Monoclinic Zr2Se3S from first principles

This crystal was built from SnS2 (P-3m1) by replacing 75% of the S by Se in an ordered pattern, then replacing Sn by Zr.

How was it computed?
VASP relaxed the cell in PBE+D3(BJ), with PBE PAW potentials (S, Se, Zr_sv), a 450 eV cutoff, Gaussian smearing of 0.1 eV. That geometry also served for the hybrid PBE0@PBE (GPAW). A copy was also relaxed with the machine-learned potential SevenNet-l3i5+D3(BJ).

Computing times, on virtual CPUs of a shared server
Method | k-points | One run
PBE+D3(BJ) (VASP) | 10×7×10 | not given
r2SCAN+rVV10 (VASP) | 10×7×10 | not given
PBE0@PBE (GPAW) | 6×4×6 | 9.9 min on 8 CPUs
SevenNet-l3i5+D3(BJ) | n/a | under 1 s on 1 CPU
One run is the wall time to compute the 6-atom cell from scratch, at fixed geometry with those k-points, plus any analysis of its bands, orbitals and charges, which differs between methods.

The formation energy's elemental references include the S8 molecule.

Where are the atoms?
data_Zr2Se3S
_symmetry_space_group_name_H-M 'Cm'
_symmetry_Int_Tables_number 8
_cell_length_a 13.577
_cell_length_b 3.711
_cell_length_c 6.425
_cell_angle_alpha 90
_cell_angle_beta 118.23
_cell_angle_gamma 90
loop_
_atom_site_label
_atom_site_fract_x
_atom_site_fract_y
_atom_site_fract_z
Se1 0.137 0 0.8041
S1 0.6212 0 0.2872
Se2 0.8671 0 0.2022
Se3 0.3679 0 0.6999
Zr1 0.0039 0 0.0064
Zr2 0.503 0 0.5002

What does the calculation predict?
Property | PBE+D3(BJ) | PBE0@PBE | SevenNet-l3i5+D3(BJ)
Band gap (eV) | 0.18 | 1.52 | n/a
Formation energy (eV/atom) | −1.422 | n/a | −1.393
Volume per atom (Å³) | 23.77 | n/a | 24.10
Bulk modulus (GPa) | n/a | n/a | 38

The PBE+D3(BJ) gap is so narrow that the bands may be crossed or inverted.

What is known of its stability?
At 0 K, SevenNet-l3i5+D3(BJ) finds no imaginary vibration in a supercell of 24 atoms.